Crystal record: Sr4Ni3P (Pmm2)

This crystal was built from Sr4Pt3P (Pmm2) by replacing Pt by Ni.

Method
We optimised the atoms and lattice with plane-wave r2SCAN, keeping the symmetry. For comparison we relaxed it with PBEsol and the machine-learned potential PET-OMat-S.

Computing times, on virtual CPUs of a shared AMD EPYC server
Method | k-points | One run
r2SCAN | 8×8×3 | 1.9 min on 1 CPU
PBEsol | 8×8×3 | 64 s on 1 CPU
r2SCAN+rVV10 | 8×8×3 | 59 s on 1 CPU
PET-OMat-S | n/a | under 1 s on 1 CPU
PBEsol+DMFT (w2dynamics) | 8×8×4 | not given
One run is the wall time to compute the 8-atom cell from scratch, at fixed geometry with those k-points, plus any analysis of its bands, orbitals and charges, which differs between methods. DMFT's k-points and times are for primitive cells, which can have fewer atoms, and one run covers its bands and all the iterations of its loop.

The properties listed below are for a state with no moment on Ni. The formation energy's elemental references include orthorhombic P. The density of states is a broadened average over interpolated bands, and can be 20% or more from the value at the Fermi level itself.

Properties
Formation energy (eV/atom): r2SCAN gives −0.326, PBEsol gives −0.313, PET-OMat-S gives −0.313
Volume per atom (Å³): r2SCAN gives 25.80, PBEsol gives 24.76, PET-OMat-S gives 26.04
Bulk modulus (GPa): r2SCAN gives 35, PBEsol gives 37, PET-OMat-S gives 32
Density of states at E_F (states/eV per atom): r2SCAN gives 0.51, PBEsol gives 0.56
Shear modulus (GPa): r2SCAN gives 20, PBEsol gives 21, PET-OMat-S gives 17
Debye temperature from elasticity (K): r2SCAN gives 235, PBEsol gives 239, PET-OMat-S gives 219

It has no band gap in r2SCAN. Dynamical mean-field theory (PBEsol+DMFT in w2dynamics; U = 8.5 eV and J = 0.93 eV on Ni d; a static U of 2 eV on P p) describes the paramagnet at 600 K. Such results depend on U and J, and some true Mott insulators stay metals. The paramagnet is a Fermi liquid. It has a mass enhancement of 1.3 and no large unscreened d moment.

Stability
At 0 K, PBEsol finds no imaginary vibration at the zone centre.

Structure
The crystal is orthorhombic (Pmm2). Its primitive cell in JSON:
{"lattice_angstrom": [[4.1756, 0.0, 0.0], [0.0, 4.5261, 0.0], [0.0, 0.0, 10.9232]], "species": ["P", "Sr", "Sr", "Sr", "Sr", "Ni", "Ni", "Ni"], "fractional": [[0.5, 0.5, 0.9033], [0.0, 0.0, 0.0019], [0.0, 0.5, 0.489], [0.5, 0.0, 0.7142], [0.5, 0.5, 0.2117], [0.0, 0.0, 0.3068], [0.0, 0.5, 0.8306], [0.5, 0.0, 0.3915]]}